LaYO2H2 (P-4m2)

LaYO2H2 was derived from LaOH (F-43m) by making a 1 + 1 superlattice of La and Y (001) planes.

The geometry is from r2SCAN (our DFT code, 500 eV cutoff) under symmetry constraints. Single-point runs followed with RPA@r2SCAN (VASP). Values from the hybrid HSE06 (our DFT code) and PBEsol (VASP) follow a separate relaxation.

Computing times, on virtual CPUs of a shared AMD EPYC server
Method | k-points | One run
r2SCAN (our DFT code) | 7×7×5 | 21 s on 1 CPU
PBEsol (VASP) | 7×7×5 | not given
r2SCAN+D3(BJ) (our DFT code) | 7×7×5 | 12 s on 1 CPU
HSE06 (our DFT code) | 4×4×3 | 28 s on 1 CPU
HSE12 (VASP) | 4×4×3 | not given
RPA@r2SCAN (VASP) | n/a | not given
One run is the wall time to compute the 6-atom cell from scratch, at fixed geometry with those k-points, plus any analysis of its bands, orbitals and charges, which differs between methods. Semilocal runs correct the energies, forces and stresses of HSE06 (our DFT code) and HSE12 (VASP) for a coarse k-mesh, and a single run's time leaves them out. The RPA's time for a cell covers about twenty starts of its program, on the primitive cell and several k-meshes, which count as one run.

The RPA's numerical error is about 5 meV per atom in a crystal with a clear gap and 15 in one without, or at times three times that, so it doesn't resolve smaller differences. The HSE06 k-mesh is coarse, which can put its gap about 0.05 eV off.

The crystal is tetragonal (P-4m2). Its primitive cell in fractional coordinates:
a, b, c = 3.861, 3.861, 5.509 Å; α, β, γ = 90°, 90°, 90°
H 0 0.5 0.2414
H 0.5 0 0.7586
O 0.5 0 0.2319
O 0 0.5 0.7681
Y 0 0 0
La 0.5 0.5 0.5

La has 4 H at 2.40 and 4 O at 2.43 Å; Y has 4 H at 2.34 and 4 O at 2.31 Å.

Band gap (eV): r2SCAN gives 3.52, HSE06 gives 4.31, PBEsol gives 2.93
Formation energy (eV/atom): r2SCAN gives −2.433, HSE06 gives −2.339, PBEsol gives −2.308, RPA@r2SCAN gives −2.394
Volume per atom (Å³): r2SCAN gives 13.69, HSE06 gives 13.59, PBEsol gives 13.33
Mean static permittivity: r2SCAN gives 16.7, PBEsol gives 17.0
Bulk modulus (GPa): HSE06 gives 120, PBEsol gives 121
Harmonic-mean electron mass (m_e): HSE06 gives 0.592, PBEsol gives 0.596
Harmonic-mean hole mass (m_e): r2SCAN gives 1.59, HSE06 gives 1.56, PBEsol gives 1.52
Mean electronic permittivity: r2SCAN gives 4.49, PBEsol gives 5.01

In r2SCAN the gap is indirect; the valence edge is mainly O p and H s; the conduction edge is mainly La d.

At 0 K, r2SCAN finds no imaginary vibration at the zone centre.